Computed properties of MgCd4HgSe3S3 (Cm)

MgCd4HgSe3S3 was modelled from MgCd4ZnSe6 (Cm; itself made from CdSe by substitution) by replacing Zn by Hg, then replacing 50% of the Se by S in an ordered pattern.

Method
We optimised the atoms and lattice with plane-wave r2SCAN in VASP, keeping the symmetry. We then ran the hybrid PBE0@PBE (GPAW) on the result.

Computing times, on virtual CPUs of a shared Intel Xeon server
Method | k-points | One run
r2SCAN (VASP) | 6×6×3 | not given
LAK (VASP) | 6×6×3 | not given
PBE0@PBE (GPAW) | 3×3×2 | 4.6 min on 4 CPUs
One run is the wall time to compute the 12-atom cell from scratch, at fixed geometry with those k-points, plus any analysis of its bands, orbitals and charges, which differs between methods.

Spin-orbit coupling is left out of the properties listed below, though the crystal holds Hg. The formation energy's elemental references include the S8 molecule.

Structure
data_MgCd4HgSe3S3
_symmetry_space_group_name_H-M 'Cm'
_symmetry_Int_Tables_number 8
_cell_length_a 15.61
_cell_length_b 4.237
_cell_length_c 10.082
_cell_angle_alpha 90
_cell_angle_beta 105.38
_cell_angle_gamma 90
loop_
_atom_site_label
_atom_site_fract_x
_atom_site_fract_y
_atom_site_fract_z
Mg1 0.4367 0 0.8836
Hg1 0.725 0 0.9473
S1 0.852 0 0.8233
S2 0.238 0 0.0965
Se1 0.5148 0 0.1433
Se2 0.8996 0 0.4306
S3 0.1823 0 0.4873
Se3 0.5659 0 0.7665
Cd1 0.3882 0 0.2723
Cd2 0.1169 0 0.2251
Cd3 0.058 0 0.6073
Cd4 0.7744 0 0.5652

Stability
At 0 K, the machine-learned potential SevenNet-0 finds no imaginary vibration in a supercell of 24 atoms. Its r2SCAN energy of mixing from MgCd4HgSe6 and MgCd4HgS6 in the Cm structure is +10 meV/atom.

Properties
Method | Band gap (eV) | Formation energy (eV/atom) | Volume per atom (Å³) | Harmonic-mean electron mass (m_e)
r2SCAN | 1.17 | −0.800 | 26.79 | 0.127
PBE0@PBE | 2.29 | n/a | n/a | n/a

In r2SCAN the gap is direct; the valence edge is mainly Se p and S p; the conduction edge is mainly Cd s, Hg s and S s. LDA in the program GPAW disagrees on the band gap, giving 0.52 eV.